Relaxed structures: PtAg3

In PtAg3, a fraction x of the Pt atoms was replaced by Ga. Every composition used one cell of 16 atoms with 4 of these sites, and the atoms and the lattice relaxed.

GaPt3Ag12 (Im-3m), relaxed in PBEsol (VASP):
{"group": "Im-3m", "cell": {"a": 8.022}, "sites": [["Ag", "24h", 0, 0.2499, 0.2499], ["Ga", "2a", 0, 0, 0], ["Pt", "6b", 0, 0, 0.5]]}

GaPtAg6 (P4/mmm), relaxed in r2SCAN (VASP):
{"group": "P4/mmm", "cell": {"a": 5.717, "c": 4.109}, "sites": [["Ag", "2f", 0, 0.5, 0], ["Ag", "4k", 0.2499, 0.2499, 0.5], ["Ga", "1a", 0, 0, 0], ["Pt", "1c", 0.5, 0.5, 0]]}

GaPtAg6 (P4/mmm), relaxed in PBEsol (VASP):
{"group": "P4/mmm", "cell": {"a": 5.656, "c": 4.058}, "sites": [["Ag", "2f", 0, 0.5, 0], ["Ag", "4k", 0.2498, 0.2498, 0.5], ["Ga", "1a", 0, 0, 0], ["Pt", "1c", 0.5, 0.5, 0]]}

Ga3PtAg12 (Im-3m), relaxed in PBEsol (VASP):
{"group": "Im-3m", "cell": {"a": 8.049}, "sites": [["Ag", "24h", 0, 0.2502, 0.2502], ["Ga", "6b", 0, 0, 0.5], ["Pt", "2a", 0, 0, 0]]}

GaAg3 (Pm-3m), relaxed in r2SCAN (VASP):
{"group": "Pm-3m", "cell": {"a": 4.078}, "sites": [["Ag", "3c", 0, 0.5, 0.5], ["Ga", "1a", 0, 0, 0]]}
